Orthorhombic Mo5Pt3 from first principles

This crystal was built from Nb5Pt3 (Cmmm) by replacing Nb by Mo.

Method
The geometry is from r2SCAN (500 eV cutoff) under symmetry constraints. Values from the hybrid HSE06 and PBEsol follow a separate relaxation.

Computing times, on virtual CPUs of a shared AMD EPYC server
Method | k-points | One run
r2SCAN | 7×7×8 | 82 s on 1 CPU
PBEsol | 7×7×8 | 50 s on 1 CPU
r2SCAN+SOC | 7×7×8 | 1.7 min on 4 CPUs
HSE03 | 6×6×7 | 60 s on 6 CPUs
HSE06 | 6×6×7 | 60 s on 6 CPUs
One run is the wall time to compute the 8-atom cell from scratch, at fixed geometry with those k-points, plus any analysis of its bands, orbitals and charges, which differs between methods.

The cell's proportions changed by 23% as it relaxed. The resistivity is only the part that phonons cause in a perfect, ordered crystal, by the Boltzmann equation with harmonic phonons and no thermal expansion. In tests, half of 74 compounds measured 1.1 to 2 times r2SCAN's value, or 1.2 to 2.1 times PBEsol's, in part from their defects. A quarter measured more, carbides often several times as much, and a few about a third less than was computed. Spin-orbit coupling is left out, and can matter with Pt: in tests with Ta, W, Re, Ir and Pt, leaving it out put the resistivity 4 to 36% low. The mean over directions is the inverse of the mean conductivity, and is near a polycrystal's value. HSE06 tends to make a metal's bands too wide and its moments too large, so a GGA is often nearer to measurement.

Structure
The crystal is orthorhombic (Cmmm). Its primitive cell in extended XYZ format, in Å:
8
Lattice="3.9074 -4.0177 0 3.9074 4.0177 0 0 0 3.8912" pbc="T T T"
Mo 0 0 0
Mo 1.954 2.009 0
Mo 1.954 -2.009 0
Mo 3.907 -2.016 1.946
Mo 3.907 2.016 1.946
Pt 3.907 0 0
Pt 1.983 0 1.946
Pt 5.832 0 1.946

Properties
Method | Formation energy (eV/atom) | Volume per atom (Å³) | Resistivity from phonons at 300 K (mean over directions), in μΩ cm | Bulk modulus (GPa)
r2SCAN | −0.199 | 15.27 | 28.1 | n/a
HSE06 | −0.189 | 15.05 | n/a | 302
PBEsol | −0.220 | 15.01 | 24.9 | 296

It has no band gap in r2SCAN, and the states at the Fermi level are mainly Mo d. It has none in HSE03 or HSE06 either.

Stability
At 0 K, r2SCAN finds no imaginary vibration in a supercell of 96 atoms.